Relaxed structures: TiTe2

A uniaxial stress strained TiTe2 along [1-100]. Positive strain is tensile. The atoms and the rest of the lattice relaxed, so that the only stress is the imposed one.

TiTe2 (P-3m1), relaxed in SCAN+rVV10 (VASP):
{"group": "P-3m1", "cell": {"a": 3.781, "c": 6.587}, "sites": [["Te", "2d", "1/3", "2/3", 0.2572], ["Ti", "1a", 0, 0, 0]]}

TiTe2 (P-3m1), relaxed in HSE06+D3(BJ) (our DFT code):
{"group": "P-3m1", "cell": {"a": 3.688, "c": 6.228}, "sites": [["Te", "2d", "1/3", "2/3", 0.271], ["Ti", "1a", 0, 0, 0]]}

TiTe2 (P-3m1), +0.5% uniaxial strain along [1-100], relaxed in r2SCAN+D3(BJ) (our DFT code):
{"group": "C2/m", "cell": {"a": 6.581, "b": 3.777, "c": 6.528, "beta": 90.12}, "sites": [["Te", "4i", 0.1666, 0.5, 0.7416], ["Ti", "2a", 0, 0, 0]]}

TiTe2 (P-3m1), +0.5% uniaxial strain along [1-100], relaxed in rVV10 (our DFT code):
{"group": "C2/m", "cell": {"a": 6.665, "b": 3.825, "c": 6.593, "beta": 90.12}, "sites": [["Te", "4i", 0.1666, 0.5, 0.7398], ["Ti", "2a", 0, 0, 0]]}

TiTe2 (P-3m1), +0.5% uniaxial strain along [1-100], relaxed in SCAN+rVV10 (VASP):
{"group": "C2/m", "cell": {"a": 6.583, "b": 3.777, "c": 6.577, "beta": 90.09}, "sites": [["Te", "4i", 0.1668, 0.5, 0.7429], ["Ti", "2a", 0, 0, 0]]}

TiTe2 (P-3m1), +0.5% uniaxial strain along [1-100], relaxed in HSE06+D3(BJ) (our DFT code):
{"group": "C2/m", "cell": {"a": 6.421, "b": 3.683, "c": 6.222, "beta": 90.11}, "sites": [["Te", "4i", 0.1667, 0.5, 0.7292], ["Ti", "2a", 0, 0, 0]]}

TiTe2 (P-3m1), +0.5% uniaxial strain along [1-100], relaxed in LDA (CP2K):
{"group": "C2/m", "cell": {"a": 6.444, "b": 3.697, "c": 6.403, "beta": 90.13}, "sites": [["Te", "4i", 0.1666, 0.5, 0.7356], ["Ti", "2a", 0, 0, 0]]}

TiTe2 (P-3m1), +1% uniaxial strain along [1-100], relaxed in r2SCAN+D3(BJ) (our DFT code):
{"group": "C2/m", "cell": {"a": 6.614, "b": 3.772, "c": 6.52, "beta": 90.24}, "sites": [["Te", "4i", 0.1666, 0.5, 0.7418], ["Ti", "2a", 0, 0, 0]]}

TiTe2 (P-3m1), +1% uniaxial strain along [1-100], relaxed in rVV10 (our DFT code):
{"group": "C2/m", "cell": {"a": 6.699, "b": 3.82, "c": 6.583, "beta": 90.25}, "sites": [["Te", "4i", 0.1666, 0.5, 0.7399], ["Ti", "2a", 0, 0, 0]]}

TiTe2 (P-3m1), +1% uniaxial strain along [1-100], relaxed in SCAN+rVV10 (VASP):
{"group": "C2/m", "cell": {"a": 6.616, "b": 3.772, "c": 6.569, "beta": 90.16}, "sites": [["Te", "4i", 0.167, 0.5, 0.743], ["Ti", "2a", 0, 0, 0]]}

TiTe2 (P-3m1), +1% uniaxial strain along [1-100], relaxed in HSE06+D3(BJ) (our DFT code):
{"group": "C2/m", "cell": {"a": 6.453, "b": 3.679, "c": 6.217, "beta": 90.22}, "sites": [["Te", "4i", 0.1668, 0.5, 0.7293], ["Ti", "2a", 0, 0, 0]]}

TiTe2 (P-3m1), +1% uniaxial strain along [1-100], relaxed in LDA (CP2K):
{"group": "C2/m", "cell": {"a": 6.476, "b": 3.693, "c": 6.394, "beta": 90.25}, "sites": [["Te", "4i", 0.1666, 0.5, 0.7357], ["Ti", "2a", 0, 0, 0]]}

TiTe2 (P-3m1), +1.5% uniaxial strain along [1-100], relaxed in r2SCAN+D3(BJ) (our DFT code):
{"group": "C2/m", "cell": {"a": 6.647, "b": 3.767, "c": 6.513, "beta": 90.35}, "sites": [["Te", "4i", 0.1666, 0.5, 0.742], ["Ti", "2a", 0, 0, 0]]}

TiTe2 (P-3m1), +1.5% uniaxial strain along [1-100], relaxed in rVV10 (our DFT code):
{"group": "C2/m", "cell": {"a": 6.732, "b": 3.815, "c": 6.574, "beta": 90.37}, "sites": [["Te", "4i", 0.1665, 0.5, 0.74], ["Ti", "2a", 0, 0, 0]]}

TiTe2 (P-3m1), +1.5% uniaxial strain along [1-100], relaxed in rev-vdW-DF2 (VASP):
{"group": "C2/m", "cell": {"a": 6.599, "b": 3.741, "c": 6.481, "beta": 90.37}, "sites": [["Te", "4i", 0.1665, 0.5, 0.7361], ["Ti", "2a", 0, 0, 0]]}

TiTe2 (P-3m1), +1.5% uniaxial strain along [1-100], relaxed in SCAN+rVV10 (VASP):
{"group": "C2/m", "cell": {"a": 6.648, "b": 3.766, "c": 6.561, "beta": 90.2}, "sites": [["Te", "4i", 0.1673, 0.5, 0.7431], ["Ti", "2a", 0, 0, 0]]}

TiTe2 (P-3m1), +1.5% uniaxial strain along [1-100], relaxed in HSE06+D3(BJ) (our DFT code):
{"group": "C2/m", "cell": {"a": 6.485, "b": 3.674, "c": 6.211, "beta": 90.35}, "sites": [["Te", "4i", 0.1667, 0.5, 0.7295], ["Ti", "2a", 0, 0, 0]]}

TiTe2 (P-3m1), +1.5% uniaxial strain along [1-100], relaxed in LDA (CP2K):
{"group": "C2/m", "cell": {"a": 6.508, "b": 3.688, "c": 6.385, "beta": 90.37}, "sites": [["Te", "4i", 0.1666, 0.5, 0.7358], ["Ti", "2a", 0, 0, 0]]}

TiTe2 (P-3m1), +1.5% uniaxial strain along [1-100], other dimensions held, relaxed in r2SCAN+D3(BJ) (our DFT code):
{"group": "C2/m", "cell": {"a": 6.647, "b": 3.781, "c": 6.538, "beta": 90.0}, "sites": [["Te", "4i", 0.1677, 0.5, 0.7431], ["Ti", "2a", 0, 0, 0]]}

TiTe2 (P-3m1), +1.5% uniaxial strain along [1-100], other dimensions held, relaxed in rVV10 (our DFT code):
{"group": "C2/m", "cell": {"a": 6.732, "b": 3.829, "c": 6.603, "beta": 90.0}, "sites": [["Te", "4i", 0.1677, 0.5, 0.7412], ["Ti", "2a", 0, 0, 0]]}

TiTe2 (P-3m1), +1.5% uniaxial strain along [1-100], other dimensions held, relaxed in SCAN+rVV10 (VASP):
{"group": "C2/m", "cell": {"a": 6.648, "b": 3.782, "c": 6.587, "beta": 90.0}, "sites": [["Te", "4i", 0.1678, 0.5, 0.7444], ["Ti", "2a", 0, 0, 0]]}

TiTe2 (P-3m1), +1.5% uniaxial strain along [1-100], other dimensions held, relaxed in HSE06+D3(BJ) (our DFT code):
{"group": "C2/m", "cell": {"a": 6.485, "b": 3.689, "c": 6.227, "beta": 90.0}, "sites": [["Te", "4i", 0.1677, 0.5, 0.7304], ["Ti", "2a", 0, 0, 0]]}

TiTe2 (P-3m1), +1.5% uniaxial strain along [1-100], other dimensions held, relaxed in LDA (CP2K):
{"group": "C2/m", "cell": {"a": 6.508, "b": 3.702, "c": 6.412, "beta": 90.0}, "sites": [["Te", "4i", 0.1677, 0.5, 0.737], ["Ti", "2a", 0, 0, 0]]}
